Relaxed structures: BaPbZr2O6

A uniaxial stress strained BaPbZr2O6 along [110]. Positive strain is tensile. The atoms and the rest of the lattice relaxed, so that the only stress is the imposed one.

BaPbZr2O6 (P4/mmm), -3% uniaxial strain along [110], relaxed in PBEsol (VASP):
{"group": "Cmmm", "cell": {"a": 5.718, "b": 5.97, "c": 8.372}, "sites": [["Ba", "2b", 0, 0.5, 0], ["O", "2a", 0, 0, 0], ["O", "2d", 0, 0, 0.5], ["O", "8m", 0.25, 0.25, 0.2513], ["Pb", "2c", 0, 0.5, 0.5], ["Zr", "4k", 0, 0, 0.2526]]}

BaPbZr2O6 (P4/mmm), -1.5% uniaxial strain along [110], relaxed in PBEsol (VASP):
{"group": "Cmmm", "cell": {"a": 5.806, "b": 5.931, "c": 8.35}, "sites": [["Ba", "2b", 0, 0.5, 0], ["O", "2a", 0, 0, 0], ["O", "2d", 0, 0, 0.5], ["O", "8m", 0.25, 0.25, 0.2514], ["Pb", "2c", 0, 0.5, 0.5], ["Zr", "4k", 0, 0, 0.2526]]}

BaPbZr2O6 (P4/mmm), +1.5% uniaxial strain along [110], relaxed in PBEsol (VASP):
{"group": "Cmmm", "cell": {"a": 5.859, "b": 5.983, "c": 8.311}, "sites": [["Ba", "2b", 0, 0.5, 0], ["O", "2a", 0, 0, 0], ["O", "2d", 0, 0, 0.5], ["O", "8m", 0.25, 0.25, 0.2515], ["Pb", "2c", 0, 0.5, 0.5], ["Zr", "4k", 0, 0, 0.2526]]}

BaPbZr2O6 (P4/mmm), +3% uniaxial strain along [110], relaxed in PBEsol (VASP):
{"group": "Cmmm", "cell": {"a": 5.826, "b": 6.071, "c": 8.292}, "sites": [["Ba", "2b", 0, 0.5, 0], ["O", "2a", 0, 0, 0], ["O", "2d", 0, 0, 0.5], ["O", "8m", 0.25, 0.25, 0.2516], ["Pb", "2c", 0, 0.5, 0.5], ["Zr", "4k", 0, 0, 0.2527]]}

BaPbZr2O6 (P4/mmm), +3% uniaxial strain along [110], other dimensions held, relaxed in PBEsol (VASP):
{"group": "Cmmm", "cell": {"a": 5.894, "b": 6.071, "c": 8.33}, "sites": [["Ba", "2b", 0, 0.5, 0], ["O", "2a", 0, 0, 0], ["O", "2d", 0, 0, 0.5], ["O", "8m", 0.25, 0.25, 0.2516], ["Pb", "2c", 0, 0.5, 0.5], ["Zr", "4k", 0, 0, 0.2527]]}
